Relaxed structures: Sb4Bi3Br3

Hydrostatic pressure was applied to Sb4Bi3Br3. The atoms and the lattice relaxed at each pressure.

Sb4Bi3Br3 (C2/m), at 1 GPa, relaxed in PBE:
{"group": "C2/m", "cell": {"a": 23.045, "b": 4.008, "c": 7.215, "beta": 100.81}, "sites": [["Bi", "2d", 0, 0.5, 0.5], ["Bi", "4i", 0.2236, 0.5, 0.6364], ["Br", "2a", 0, 0, 0], ["Br", "4i", 0.1768, 0, 0.0383], ["Sb", "4i", 0.0927, 0.5, 0.235], ["Sb", "4i", 0.1099, 0, 0.5517]]}

Sb4Bi3Br3 (C2/m), at 2 GPa, relaxed in PBE:
{"group": "C2/m", "cell": {"a": 22.766, "b": 3.975, "c": 7.075, "beta": 99.21}, "sites": [["Bi", "2d", 0, 0.5, 0.5], ["Bi", "4i", 0.2229, 0.5, 0.6393], ["Br", "2a", 0, 0, 0], ["Br", "4i", 0.1775, 0, 0.0266], ["Sb", "4i", 0.0935, 0.5, 0.2247], ["Sb", "4i", 0.11, 0, 0.547]]}

Sb4Bi3Br3 (C2/m), at 4 GPa, relaxed in PBE:
{"group": "C2/m", "cell": {"a": 22.445, "b": 3.924, "c": 6.905, "beta": 97.95}, "sites": [["Bi", "2d", 0, 0.5, 0.5], ["Bi", "4i", 0.222, 0.5, 0.6417], ["Br", "2a", 0, 0, 0], ["Br", "4i", 0.1783, 0, 0.0159], ["Sb", "4i", 0.0944, 0.5, 0.2146], ["Sb", "4i", 0.1101, 0, 0.544]]}
